Relaxed structures: NaAgCo2O4

In NaAgCo2O4, a fraction x of the Ag atoms was replaced by Cu. Every composition used one cell of 16 atoms with 2 of these sites, and the atoms and the lattice relaxed.

NaAgCo2O4 (P-1), relaxed in r2SCAN (VASP):
{"group": "P-1", "cell": {"a": 2.876, "b": 5.006, "c": 5.759, "alpha": 80.78, "beta": 75.61, "gamma": 90.0}, "sites": [["Ag", "1e", 0.5, 0.5, 0], ["Co", "2i", 0.2495, 0.7511, 0.5009], ["Na", "1a", 0, 0, 0], ["O", "2i", 0.1622, 0.3829, 0.6765], ["O", "2i", 0.3404, 0.1153, 0.3185]]}

NaAgCo2O4 (started in P-1), relaxed in PBEsol (VASP) (doubtful: it relaxed to a cell whose proportions differ from the given one's by over 8%):
{"group": "C2/m", "cell": {"a": 11.143, "b": 2.866, "c": 5.002, "beta": 100.41}, "sites": [["Ag", "2d", 0, 0.5, 0.5], ["Co", "4i", 0.2497, 0.5, 0.249], ["Na", "2a", 0, 0, 0], ["O", "4i", 0.1612, 0.5, 0.8799], ["O", "4i", 0.1628, 0, 0.383]]}

NaAgCo2O4 (P-1), relaxed in revPBE (SIESTA):
{"group": "P-1", "cell": {"a": 2.942, "b": 5.125, "c": 5.886, "alpha": 99.29, "beta": 104.43, "gamma": 90.01}, "sites": [["Ag", "1e", 0.5, 0.5, 0], ["Co", "2i", 0.2499, 0.7511, 0.4999], ["Na", "1a", 0, 0, 0], ["O", "2i", 0.1636, 0.3848, 0.3267], ["O", "2i", 0.3382, 0.1162, 0.6768]]}

Na2CuAgCo4O8 (P-1), relaxed in PBEsol (VASP) (doubtful: it relaxed to a cell whose proportions differ from the given one's by over 8%):
{"group": "P-1", "cell": {"a": 5.668, "b": 5.727, "c": 5.748, "alpha": 119.88, "beta": 94.25, "gamma": 104.77}, "sites": [["Ag", "1b", 0, 0, 0.5], ["Co", "2i", 0.4959, 0.9991, 0.2492], ["Co", "2i", 0.4992, 0.4992, 0.748], ["Cu", "1g", 0, 0.5, 0.5], ["Na", "1a", 0, 0, 0], ["Na", "1c", 0, 0.5, 0], ["O", "2i", 0.3026, 0.7514, 0.8489], ["O", "2i", 0.3203, 0.2688, 0.372], ["O", "2i", 0.3211, 0.764, 0.3748], ["O", "2i", 0.3223, 0.2636, 0.8716]]}

Na2CuAgCo4O8 (P-1), relaxed in revPBE (SIESTA):
{"group": "P-1", "cell": {"a": 5.732, "b": 5.867, "c": 5.89, "alpha": 60.16, "beta": 73.25, "gamma": 75.24}, "sites": [["Ag", "1g", 0, 0.5, 0.5], ["Co", "2i", 0.4969, 0.2495, 0.7511], ["Co", "2i", 0.4986, 0.2495, 0.2507], ["Cu", "1b", 0, 0, 0.5], ["Na", "1a", 0, 0, 0], ["Na", "1c", 0, 0.5, 0], ["O", "2i", 0.309, 0.104, 0.134], ["O", "2i", 0.3172, 0.1056, 0.6189], ["O", "2i", 0.3194, 0.6169, 0.6166], ["O", "2i", 0.3223, 0.612, 0.1185]]}

NaCuCo2O4 (P-1), relaxed in r2SCAN (VASP):
{"group": "P-1", "cell": {"a": 2.862, "b": 4.974, "c": 5.386, "alpha": 100.52, "beta": 105.39, "gamma": 90.0}, "sites": [["Co", "2i", 0.2516, 0.7503, 0.5032], ["Cu", "1e", 0.5, 0.5, 0], ["Na", "1a", 0, 0, 0], ["O", "2i", 0.1506, 0.3858, 0.3011], ["O", "2i", 0.3483, 0.1306, 0.6969]]}

NaCuCo2O4 (started in P-1), relaxed in PBEsol (VASP) (doubtful: it relaxed to a cell whose proportions differ from the given one's by over 8%):
{"group": "C2/m", "cell": {"a": 10.387, "b": 2.862, "c": 4.969, "beta": 102.4}, "sites": [["Co", "4i", 0.2476, 0.5, 0.2496], ["Cu", "2d", 0, 0.5, 0.5], ["Na", "2a", 0, 0, 0], ["O", "4i", 0.1525, 0.5, 0.8607], ["O", "4i", 0.1526, 0, 0.3838]]}

NaCuCo2O4 (P-1), relaxed in revPBE (SIESTA):
{"group": "P-1", "cell": {"a": 2.925, "b": 5.097, "c": 5.499, "alpha": 100.17, "beta": 105.3, "gamma": 90.02}, "sites": [["Co", "2i", 0.2516, 0.7505, 0.5033], ["Cu", "1e", 0.5, 0.5, 0], ["Na", "1a", 0, 0, 0], ["O", "2i", 0.1532, 0.3892, 0.3039], ["O", "2i", 0.3449, 0.1289, 0.691]]}
